NaIn2 (I4/mmm)

The starting structure is that of In (I4/mmm), with 1/3 of the In replaced by Na in one ordered arrangement.

How was it computed?
Structure relaxed by PBEsol in the program VASP. Relaxed separately: the machine-learned potential MACE-MPA-0, r2SCAN (VASP) and PBE+D3 (GPAW).

Computing times, on virtual CPUs of a shared server
Method | k-points | One run
PBEsol (VASP) | 10×10×10 | not given
PBE+D3 (GPAW) | 10×10×10 | 3.1 min on 2 CPUs
r2SCAN (VASP) | 10×10×10 | not given
MACE-MPA-0 | n/a | under 1 s on 1 CPU
One run is the wall time to compute the 3-atom cell from scratch, at fixed geometry with those k-points, plus any analysis of its bands, orbitals and charges, which differs between methods.

The density of states is a broadened average over interpolated bands, and can be 20% or more from the value at the Fermi level itself. PBEsol: This metal's shear constants change too much with the k-mesh or smearing to give. The Fermi velocity is from interpolated bands, which at times puts it 10 to 20% too low.

Where are the atoms?
Tetragonal, I4/mmm (No. 139), with a = 3.282 Å, c = 14.225 Å
Na 2a (0, 0, 0)
In 4e (0, 0, 0.3283)

What is known of its stability?
At 0 K, PBEsol finds no imaginary vibration at the zone centre.

What does the calculation predict?
Property | PBEsol | MACE-MPA-0 | r2SCAN | PBE+D3
Formation energy (eV/atom) | −0.122 | −0.114 | −0.188 | −0.170
Volume per atom (Å³) | 25.53 | 26.95 | 26.02 | 25.79
Bulk modulus (GPa) | 29 | 23 | n/a | n/a
Density of states at E_F (states/eV per atom) | 0.32 | n/a | 0.31 | 0.32
Highest phonon at Γ (cm⁻¹) | 151 | 132 | n/a | n/a
Mean Fermi velocity (10⁵ m/s) | 9.2 | n/a | 9.4 | 9.2

It has no band gap in PBEsol, and the states at the Fermi level are mainly In p.